Relaxed structures: TiSn2Se6

A uniaxial stress strained TiSn2Se6 along [010]. Positive strain is tensile. Indices refer to the conventional cell of the ordered crystal (C2/m). On the hexagonal axes of the simpler crystal in which Ti and Sn aren't told apart, [010] is of the type <11-20>. The atoms and the rest of the lattice relaxed, so that the only stress is the imposed one.

TiSn2Se6 (C2/m), -0.5% uniaxial strain along [010], relaxed in PBE+D3(BJ) (VASP):
{"group": "C2/m", "cell": {"a": 13.417, "b": 3.714, "c": 8.794, "beta": 101.16}, "sites": [["Se", "4i", 0.0359, 0.5, 0.814], ["Se", "4i", 0.1304, 0, 0.5396], ["Se", "4i", 0.1921, 0, 0.1191], ["Sn", "4i", 0.1648, 0.5, 0.3328], ["Ti", "2a", 0, 0, 0]]}

TiSn2Se6 (C2/m), -1% uniaxial strain along [010], relaxed in PBE+D3(BJ) (VASP):
{"group": "C2/m", "cell": {"a": 13.43, "b": 3.696, "c": 8.825, "beta": 101.31}, "sites": [["Se", "4i", 0.036, 0.5, 0.8142], ["Se", "4i", 0.1304, 0, 0.5395], ["Se", "4i", 0.192, 0, 0.1193], ["Sn", "4i", 0.1648, 0.5, 0.3329], ["Ti", "2a", 0, 0, 0]]}

TiSn2Se6 (C2/m), -1.5% uniaxial strain along [010], relaxed in PBE+D3(BJ) (VASP):
{"group": "C2/m", "cell": {"a": 13.441, "b": 3.677, "c": 8.858, "beta": 101.46}, "sites": [["Se", "4i", 0.0361, 0.5, 0.8143], ["Se", "4i", 0.1304, 0, 0.5395], ["Se", "4i", 0.1919, 0, 0.1195], ["Sn", "4i", 0.1647, 0.5, 0.3331], ["Ti", "2a", 0, 0, 0]]}

TiSn2Se6 (C2/m), -1.5% uniaxial strain along [010], relaxed in r2SCAN+rVV10 (VASP):
{"group": "C2/m", "cell": {"a": 14.147, "b": 3.688, "c": 8.968, "beta": 105.07}, "sites": [["Se", "4i", 0.0299, 0.5, 0.8161], ["Se", "4i", 0.1369, 0, 0.5313], ["Se", "4i", 0.1887, 0, 0.1273], ["Sn", "4i", 0.1654, 0.5, 0.3308], ["Ti", "2a", 0, 0, 0]]}

TiSn2Se6 (C2/m), -1.5% uniaxial strain along [010], other dimensions held, relaxed in PBE+D3(BJ) (VASP):
{"group": "C2/m", "cell": {"a": 13.411, "b": 3.677, "c": 8.766, "beta": 101.07}, "sites": [["Se", "4i", 0.0361, 0.5, 0.8126], ["Se", "4i", 0.1302, 0, 0.541], ["Se", "4i", 0.1921, 0, 0.1176], ["Sn", "4i", 0.1648, 0.5, 0.333], ["Ti", "2a", 0, 0, 0]]}
